Crystal record: Hg2SnGeAs2P2 (P-4)

Hg2SnGeAs2P2 was derived from Mg2SnGeP4 (I-4) by replacing Mg by Hg, then making a 2 + 2 superlattice of P and As (001) planes.

Method
The geometry is from r2SCAN (VASP, 500 eV cutoff) under symmetry constraints. Values from the machine-learned potential MACE-MPA-0 and SG4 (VASP) follow a separate relaxation.

Computing times, on virtual CPUs of a shared Intel Xeon server
Method | k-points | One run
r2SCAN (VASP) | 4×4×2 | 3.8 min on 4 CPUs
SG4 (VASP) | 4×4×2 | 3.9 min on 2 CPUs
HSE06 (VASP) | 2×2×1 | 2.4 min on 6 CPUs
MACE-MPA-0 | n/a | under 1 s on 1 CPU
One run is the wall time to compute the 16-atom cell from scratch, at fixed geometry with those k-points, plus any analysis of its bands, orbitals and charges, which differs between methods.

The formation energy's elemental references include orthorhombic P. SG4 is a GGA for solids, built on the semiclassical atom's expansion to fourth order.

Properties
Formation energy (eV/atom): r2SCAN gives −0.003, MACE-MPA-0 gives 0.040, SG4 gives 0.047
Volume per atom (Å³): r2SCAN gives 25.41, MACE-MPA-0 gives 26.11, SG4 gives 24.91

It has no band gap in r2SCAN.

Stability
At 0 K, MACE-MPA-0 finds a vibration that is very soft or unstable.

Structure
The crystal is tetragonal (P-4). Its primitive cell in fractional coordinates:
a, b, c = 5.941, 5.941, 11.52 Å; α, β, γ = 90°, 90°, 90°
Hg 0 0 0.0206
Hg 0.5 0.5 0.4794
Hg 0 0.5 0.75
Hg 0.5 0 0.25
As 0.7406 0.2307 0.8746
As 0.2693 0.2406 0.6254
As 0.2594 0.7693 0.8746
As 0.7307 0.7594 0.6254
P 0.2256 0.7394 0.3642
P 0.7606 0.7256 0.1358
P 0.7744 0.2606 0.3642
P 0.2394 0.2744 0.1358
Ge 0.5 0 0.75
Ge 0 0.5 0.25
Sn 0.5 0.5 0.0043
Sn 0 0 0.4957

Sn has 2 As at 2.61 and 2 P at 2.55 Å.